Relaxed structures: InGaAl2Sb4

In InGaAl2Sb4, one Al atom in 8 was replaced by Zn or Ge. All runs used one cell of 32 atoms, in which the atoms and the lattice relaxed.

Zn substituting for Al in InGaAl2Sb4 (P-4m2), 1 in 8, relaxed in PBE (VASP):
32
Lattice="6.3068 0 6.3068 -6.2917 0 6.2917 -6.2992 -12.7116 -0.0075" pbc="T T T"
In -3.156 -6.343 0.026
Sb -4.731 -11.164 1.56
Sb -1.579 -1.543 1.579
Al -3.146 -9.64 3.146
In -6.266 -6.343 3.136
Al -3.146 -3.122 3.146
In -0.026 -6.343 3.156
Ga 0.025 -0.017 3.153
Sb -7.873 -11.19 4.71
Sb -1.56 -11.164 4.731
Sb -4.725 -8.122 4.725
Sb -1.544 -4.572 4.748
Sb 1.56 -1.555 4.747
Sb -4.712 -1.543 4.712
Al -6.292 -9.661 6.292
Al 0.008 -9.608 6.299
In -3.136 -6.343 6.266
Al -6.292 -3.076 6.292
Zn 0.008 -3.071 6.299
Ga -3.139 -0.017 6.316
Ga 3.154 -0.017 6.282
Sb -4.71 -11.19 7.873
Sb -7.858 -8.122 7.858
Sb -1.571 -8.087 7.878
Sb -4.712 -4.597 7.872
Sb 1.559 -4.572 7.85
Sb -1.545 -1.555 7.851
Al -3.138 -9.634 9.445
Al -3.138 -3.052 9.445
Ga -0.01 -0.017 9.446
Sb -4.706 -8.087 11.012
Sb -1.565 -4.597 11.018

Ge substituting for Al in InGaAl2Sb4 (P-4m2), 1 in 8, relaxed in PBE (VASP):
32
Lattice="6.3527 0 6.3527 -6.3436 0 6.3436 -6.3481 -12.6639 -0.0046" pbc="T T T"
Sb -4.76 -11.122 1.583
Sb -1.581 -1.532 1.581
Ga -6.355 -12.655 3.162
Al -3.172 -9.598 3.172
In -6.35 -6.342 3.184
Al -3.172 -3.039 3.172
Sb -1.627 -4.612 4.716
Sb 1.61 -1.509 4.743
Sb -7.934 -11.128 4.753
Sb -1.583 -11.122 4.76
Sb -4.762 -8.091 4.762
Sb -4.763 -1.532 4.763
Ga -9.525 -12.655 6.332
Al -6.344 -9.613 6.344
Al 0.005 -9.59 6.348
In -9.503 -6.342 6.337
Al -6.344 -3.068 6.344
Ge 0.005 -3.094 6.348
Ga -3.162 -12.655 6.355
In -3.184 -6.342 6.35
Sb -4.753 -11.128 7.934
Sb -7.925 -8.091 7.925
Sb -1.581 -8.07 7.933
Sb -4.758 -4.583 7.93
Sb 1.636 -4.612 7.98
Sb -1.601 -1.509 7.953
Ga -6.332 -12.655 9.525
Al -3.167 -9.59 9.52
In -6.337 -6.342 9.503
Al -3.167 -3.08 9.52
Sb -4.754 -8.07 11.106
Sb -1.577 -4.583 11.11
